Magnetic moments of ErNi4Al8 (I4/mmm)

The starting structure is that of CaCu4Al8 (I4/mmm), with Ca replaced by Er, and Cu replaced by Ni.

VASP relaxed the atoms and the lattice in PBE, with PBE PAW potentials (Al, Ni_pv, Er_3), a 520 eV cutoff, Gaussian smearing of 0.1 eV and 6×6×6 k-points along the computed cell's own vectors. The spins are collinear and spin–orbit coupling is left out, so no moment has an orbital part. An atom's moment is the part within a sphere round it, so the atoms' moments needn't add up to the cell's.

Computing times, on virtual CPUs of a shared Intel Xeon server
Method | k-points | Work | Runs | Total CPU time
PBE (VASP) | 6×6×6 | 1 cell of 13 atoms, relaxed | 6 | 3.8 h
A total includes any relaxation, mostly from another method's geometry, and further runs for band edges, spin states, other properties or references, whose cells and meshes can differ.

The 4f electrons of Er are frozen in the core, as in Er³⁺, so no computed moment includes theirs. By Hund's rules the free ion has 9 μB, from spin and orbit together, and a crystal's field can lower that. The PBE formation energy is against the pure elements, each relaxed by the same method, and has no fitted corrections. In a test on known compounds, such values lay typically 0.05 eV per atom from measured enthalpies, and over 0.18 in one case of ten. It doesn't show whether the crystal is stable against other compounds.

Property | Method and value
Net spin moment of the 13-atom cell, without the 4f electrons of Er | PBE gives 0.00 μB
Formation energy | PBE gives −0.591 eV/atom
Volume | PBE gives 14.36 Å³ per atom

In PBE the state given has no atom with a moment of 0.1 μB or more, and no gap or one of under 0.1 eV. Its spins started with sizes of 1.5 μB on Ni. The crystal was first relaxed from a start with parallel spins, and two other patterns of signs were then tried at that geometry. Both ended with much the same moments as the first. An order that wasn't tried may lie lower. The relaxation kept the symmetry of the atoms and their starting spins. Any distortions of under 0.02 Å were then averaged out.

The crystal is tetragonal (I4/mmm). Its 13-atom cell in fractional coordinates:
a, b, c = 6.572, 6.572, 6.572 Å; α, β, γ = 98.6°, 98.6°, 134.49°
Al 0 0.3434 0.3434
Al 0.3434 0 0.3434
Al 0.6566 0 0.6566
Al 0 0.6566 0.6566
Al 0.5 0.2785 0.7785
Al 0.2785 0.5 0.7785
Al 0.7215 0.5 0.2215
Al 0.5 0.7215 0.2215
Ni 0.5 0.5 0.5
Ni 0.5 0 0
Ni 0 0.5 0
Ni 0 0 0.5
Er 0 0 0

Spin moments in μB, without the 4f electrons of Er, in the same order of atoms:
PBE: 0.00 0.00 0.00 0.00 0.00 0.00 0.00 0.00 0.00 0.00 0.00 0.00 0.00